Relaxed structures: PdAuSn2

The outermost plane of Sn on both faces of a (10-10) film of PdAuSn2 was replaced by In, Sb or Bi. The film has 16 atoms in its cell. They relaxed, at the in-plane lattice that an earlier step gave it.

A (10-10) film of PdAuSn2, about 15 Å thick, relaxed in PBE (VASP):
16
Lattice="4.2272 0 0 0 5.7046 0 0 0 26.4233" pbc="T T F"
Sn 0 1.327 6.651
Pd 2.114 0.004 7.763
Au 2.114 2.85 7.791
Sn 0 4.357 8.88
Sn 2.114 1.241 10.194
Au 0 2.842 11.315
Pd 0 5.644 11.442
Sn 2.114 4.305 12.654
Sn 0 1.399 13.769
Pd 2.114 0.06 14.981
Au 2.114 2.863 15.108
Sn 0 4.464 16.229
Sn 2.114 1.348 17.543
Au 0 2.854 18.633
Pd 0 5.7 18.66
Sn 2.114 4.378 19.772

A (10-10) film of PdAuSn2, about 15 Å thick, with In for the outermost Sn, relaxed in PBE (VASP):
16
Lattice="4.2272 0 0 0 5.7046 0 0 0 26.1204" pbc="T T F"
In 0 1.406 6.617
Pd 2.114 0.018 7.615
Au 2.114 2.911 7.655
Sn 0 4.414 8.79
Sn 2.114 1.255 10.069
Au 0 2.842 11.157
Pd 0 5.667 11.326
Sn 2.114 4.289 12.465
Sn 0 1.416 13.655
Pd 2.114 0.038 14.795
Au 2.114 2.862 14.964
Sn 0 4.45 16.051
Sn 2.114 1.29 17.331
Au 0 2.793 18.465
Pd 0 5.686 18.505
In 2.114 4.298 19.503

A (10-10) film of PdAuSn2, about 15 Å thick, with Sb for the outermost Sn, relaxed in PBE (VASP):
16
Lattice="4.2272 0 0 0 5.7046 0 0 0 26.1204" pbc="T T F"
Sb 0 1.401 6.513
Au 2.114 2.922 7.625
Pd 2.114 0.077 7.66
Sn 0 4.392 8.685
Sn 2.114 1.336 10.073
Au 0 2.877 11.235
Pd 0 5.684 11.224
Sn 2.114 4.377 12.481
Sn 0 1.328 13.639
Pd 2.114 0.021 14.896
Au 2.114 2.827 14.885
Sn 0 4.369 16.048
Sn 2.114 1.312 17.435
Au 0 2.783 18.496
Pd 0 5.628 18.461
Sb 2.114 4.304 19.607

A (10-10) film of PdAuSn2, about 15 Å thick, with Bi for the outermost Sn, relaxed in PBE (VASP):
16
Lattice="4.2272 0 0 0 5.7046 0 0 0 26.1204" pbc="T T F"
Bi 0 1.378 6.35
Au 2.114 2.912 7.63
Pd 2.114 0.042 7.693
Sn 0 4.376 8.706
Sn 2.114 1.341 10.068
Au 0 2.876 11.247
Pd 0 5.689 11.231
Sn 2.114 4.377 12.477
Sn 0 1.327 13.644
Pd 2.114 0.016 14.89
Au 2.114 2.829 14.873
Sn 0 4.363 16.052
Sn 2.114 1.329 17.415
Pd 0 5.662 18.428
Au 0 2.792 18.49
Bi 2.114 4.327 19.77
